Relaxed structures: Mn2SSe

In Mn2SSe, every Mn atom was replaced by Fe or Cd. Each began in the structure of Mn2SSe, and the atoms and the lattice relaxed within its symmetry.

Fe2SSe (I212121), held on the lattice of Mn2SSe, spin-polarized, relaxed in PBE (VASP):
{"group": "I2_12_12_1", "cell": {"a": 5.57, "b": 5.669, "c": 11.333}, "sites": [["Fe", "4c", 0, 0.25, 0.136], ["Fe", "4c", 0, 0.25, 0.6361], ["S", "4a", 0.25, 0.5, 0.25], ["Se", "4b", 0.25, 0.0001, 0.5]]}
